Magnetic moments of K3CrO3 (I-43m)

The starting structure is that of K3BiO3 (I-43m), with Bi replaced by Cr.

VASP relaxed the atoms and the lattice in PBE+U, with PBE PAW potentials (O, K_sv, Cr_pv), a 520 eV cutoff, Gaussian smearing of 0.05 eV, U = 3.7 eV on Cr d and 3×3×3 k-points along the computed cell's own vectors. r2SCAN was run once at that geometry, with no U, from the same starting spins. Its potential for Cr has the 3p shell in the core. The spins are collinear and spin–orbit coupling is left out, so no moment has an orbital part. An atom's moment is the part within a sphere round it, so the atoms' moments needn't add up to the cell's. In a test, such moments on V to Ni lay typically 0.2 to 0.4 μB from measured ordered moments. In a test, a search of spin orders like the one below ended with antiparallel spins for three in four known antiferromagnets, and with parallel ones for seven in eight ferromagnets.

Computing times, on virtual CPUs of a shared server
Method | k-points | Work | Runs | Total CPU time
PBE+U (VASP) | 3×3×3 | 1 cell of 28 atoms, relaxed | 6 | 2.6 h
r2SCAN (VASP) | 3×3×3 | 1 cell of 28 atoms, fixed geometry | 1 | 83 min
A total includes any relaxation, mostly from another method's geometry, and further runs for band edges, spin states, other properties or references, whose cells and meshes can differ.

The PBE+U formation energy is against the pure elements, each relaxed by the same method but with no U on Cr. It includes the fitted corrections of Wang et al. (2021) that the Materials Project uses: −0.687 eV for each O and −1.999 eV for each Cr. In a test on known compounds, such values lay typically 0.05 eV per atom from measured enthalpies, and over 0.18 in one case of ten. It doesn't show whether the crystal is stable against other compounds.

The crystal is cubic (I-43m). Its 28-atom cell in extended XYZ format, in Å:
28
Lattice="-5.4006 5.4006 5.4006 5.4006 -5.4006 5.4006 5.4006 5.4006 -5.4006" pbc="T T T"
O 1.409 1.409 3.607
O 7.194 -1.409 1.409
O -1.409 7.194 1.409
O 3.992 -1.794 3.992
O 7.194 1.409 -1.409
O 1.409 7.194 -1.409
O 1.409 3.607 1.409
O -1.409 1.409 7.194
O 1.409 -1.409 7.194
O 3.992 3.992 -1.794
O -1.794 3.992 3.992
O 3.607 1.409 1.409
K 1.248 6.681 1.248
K 1.248 4.12 -1.248
K 4.12 1.248 -1.248
K 4.152 4.152 1.28
K 4.12 -1.248 1.248
K -1.248 4.12 1.248
K 4.152 1.28 4.152
K 1.248 -1.248 4.12
K -1.248 1.248 4.12
K 1.248 1.248 6.681
K 6.681 1.248 1.248
K 1.28 4.152 4.152
Cr 1.961 1.961 1.961
Cr 3.439 -3.439 3.439
Cr -3.439 3.439 3.439
Cr 3.439 3.439 -3.439

Spin moments in μB, in the same order of atoms:
PBE+U: −0.05 0.05 0.05 −0.05 −0.05 0.05 −0.05 −0.05 0.05 0.05 0.05 −0.05 0.00 0.00 0.00 0.00 0.00 0.00 0.00 0.00 0.00 0.00 0.00 0.00 2.86 2.86 −2.86 −2.86
r2SCAN: −0.03 0.03 0.03 −0.03 −0.03 0.03 −0.03 −0.03 0.03 0.03 0.03 −0.03 0.00 0.00 0.00 0.00 0.00 0.00 0.00 0.00 0.00 0.00 0.00 0.00 2.70 2.70 −2.71 −2.71

Net spin moment of the 28-atom cell: PBE+U gives 0.00 μB, r2SCAN gives 0.00 μB
Formation energy: PBE+U gives −1.730 eV/atom
Volume: PBE+U gives 22.50 Å³ per atom

In PBE+U the state given has antiparallel spins that cancel, and a gap at the computed k-points. Its spins started with sizes of 4 μB on Cr. The crystal was first relaxed from a start with parallel spins, and two other patterns of signs were then tried at that geometry. The lower lay 6 meV per atom of Cr below the first state, so it was relaxed in its turn and is the one given. The first had parallel spins, with a net moment of 12.00 μB for this cell. So small a difference leaves the true order open. The relaxation kept the symmetry of the atoms and their starting spins. Any distortions of under 0.02 Å were then averaged out.